Relaxed structures: Co2NiSi6

One point defect at a time was put into Co2NiSi6: Co vacancy; Ni vacancy. The perfect cell has 36 atoms. Its lattice was held, and the atoms relaxed.

Co2NiSi6 (C2/m), relaxed in r2SCAN:
{"group": "C2/m", "cell": {"a": 5.326, "b": 5.326, "c": 8.426, "beta": 108.42}, "sites": [["Co", "4i", 0.1658, 0, 0.3316], ["Ni", "2b", 0, 0.5, 0], ["Si", "4h", 0, 0.2501, 0.5], ["Si", "8j", 0.1647, 0.2499, 0.8294]]}

A neutral Co vacancy in Co2NiSi6 (C2/m), 36-atom cell, relaxed in r2SCAN:
35
Lattice="0 -7.5316 0 7.5316 0 0 -1.8829 -1.8829 7.9945" pbc="T T T"
Ni 1.85 -1.916 0.013
Si 5.673 -7.529 1.316
Si 3.768 -5.624 1.316
Si 1.851 -7.521 1.352
Si -0.004 -5.639 1.376
Si 1.869 -3.776 1.417
Si 5.659 -3.77 1.376
Si -0.01 -1.897 1.417
Si 3.776 -1.914 1.352
Co 3.775 -7.522 2.599
Co -0.022 -7.514 2.683
Co -0.023 -3.789 2.728
Co 3.783 -3.787 2.683
Si 1.892 -7.546 3.987
Si 5.628 -7.525 3.994
Si 0.008 -5.662 4.02
Si 3.772 -5.67 3.994
Si 1.891 -3.756 4.013
Si 5.636 -3.758 4.02
Si 0.01 -1.875 4.013
Si 3.752 -1.873 3.987
Co 1.898 -5.655 5.353
Co 1.886 -1.88 5.363
Co 5.642 -1.868 5.353
Si 5.654 -7.465 6.573
Si -0.054 -5.641 6.575
Si 3.832 -5.643 6.573
Si 5.656 -3.819 6.575
Si 1.881 -7.535 6.655
Si 1.88 -3.765 6.658
Si 0.001 -1.885 6.658
Si 3.762 -1.885 6.655
Ni -0.034 -7.494 7.976
Ni 3.802 -7.496 7.955
Ni 3.803 -3.8 7.976

A neutral Co vacancy in Co2NiSi6 (C2/m), 36-atom cell, relaxed in PBEsol:
35
Lattice="0 -7.5304 0 7.5304 0 0 -1.8826 -1.8826 7.9902" pbc="T T T"
Ni 1.848 -1.918 0.013
Si 1.85 -7.519 1.35
Si 5.673 -7.528 1.313
Si 3.767 -5.623 1.313
Si 3.776 -1.915 1.35
Si -0.004 -5.637 1.376
Si 1.868 -3.776 1.417
Si 5.658 -3.769 1.376
Si -0.011 -1.898 1.417
Co 3.774 -7.521 2.594
Co -0.022 -7.513 2.682
Co -0.024 -3.789 2.731
Co 3.783 -3.787 2.682
Si 1.893 -7.544 3.984
Si 5.626 -7.516 3.993
Si -0.004 -5.662 4.025
Si 3.78 -5.67 3.993
Si 1.891 -3.757 4.013
Si 5.634 -3.77 4.025
Si 0.008 -1.874 4.013
Si 3.752 -1.873 3.984
Co 1.9 -5.655 5.35
Co 5.641 -1.865 5.35
Co 1.886 -1.88 5.361
Si 5.653 -7.455 6.563
Si -0.057 -5.64 6.567
Si 3.84 -5.643 6.563
Si 5.656 -3.822 6.567
Si 1.881 -7.532 6.653
Si 1.881 -3.766 6.656
Si -0.001 -1.885 6.656
Si 3.763 -1.884 6.653
Ni -0.036 -7.491 7.969
Ni 3.803 -7.493 7.951
Ni 3.805 -3.801 7.969

A neutral Ni vacancy in Co2NiSi6 (C2/m), 36-atom cell, relaxed in r2SCAN:
{"group": "C2/m", "cell": {"a": 10.651, "b": 10.651, "c": 8.426, "beta": 108.42}, "sites": [["Co", "4i", 0.1655, 0, 0.6738], ["Co", "4i", 0.1689, 0.5, 0.6667], ["Co", "8j", 0.0824, 0.2475, 0.3289], ["Ni", "2b", 0, 0.5, 0], ["Ni", "4e", 0.25, 0.25, 0], ["Si", "4h", 0, 0.1244, 0.5], ["Si", "4h", 0, 0.3732, 0.5], ["Si", "8j", 0.0809, 0.1226, 0.8364], ["Si", "8j", 0.0821, 0.3755, 0.8278], ["Si", "8j", 0.164, 0.1218, 0.1646], ["Si", "8j", 0.1676, 0.375, 0.1712], ["Si", "8j", 0.2495, 0.1253, 0.5032]]}

A neutral Ni vacancy in Co2NiSi6 (C2/m), 36-atom cell, relaxed in PBEsol:
{"group": "C2/m", "cell": {"a": 10.65, "b": 10.65, "c": 8.422, "beta": 108.43}, "sites": [["Co", "4i", 0.1654, 0, 0.674], ["Co", "4i", 0.169, 0.5, 0.6664], ["Co", "8j", 0.0824, 0.2473, 0.3288], ["Ni", "2b", 0, 0.5, 0], ["Ni", "4e", 0.25, 0.25, 0], ["Si", "4h", 0, 0.1243, 0.5], ["Si", "4h", 0, 0.3731, 0.5], ["Si", "8j", 0.0805, 0.122, 0.8375], ["Si", "8j", 0.0822, 0.3754, 0.8279], ["Si", "8j", 0.1633, 0.1213, 0.1638], ["Si", "8j", 0.1676, 0.3748, 0.171], ["Si", "8j", 0.2495, 0.1253, 0.5033]]}
